Relaxed structures: Sb2SeTe2

In a sheet of Sb2SeTe2, every Sb atom was replaced by Sc or Bi. Each began in the structure of Sb2SeTe2, and the atoms and the in-plane lattice relaxed within its symmetry.

A sheet of Sb2SeTe2, relaxed in PBEsol (VASP):
5
Lattice="4.1595 0 0 -2.0797 3.6022 0 0 0 20.0273" pbc="T T F"
Te 0 2.401 6.504
Sb 0 0 8.243
Se 2.08 1.201 10.014
Sb 0 2.401 11.784
Te 0 0 13.523

A sheet of Sc2SeTe2, relaxed in PBEsol (VASP):
5
Lattice="3.9496 0 0 -1.9748 3.4204 0 0 0 20.0427" pbc="T T F"
Te 0 2.28 6.712
Sc 0 0 8.343
Se 1.975 1.14 10.021
Sc 0 2.28 11.7
Te 0 0 13.331

A sheet of Bi2SeTe2, relaxed in PBEsol (VASP):
5
Lattice="4.263 0 0 -2.1315 3.6918 0 0 0 20.7185" pbc="T T F"
Te 0 2.461 6.757
Bi 0 0 8.522
Se 2.131 1.231 10.359
Bi 0 2.461 12.197
Te 0 0 13.961
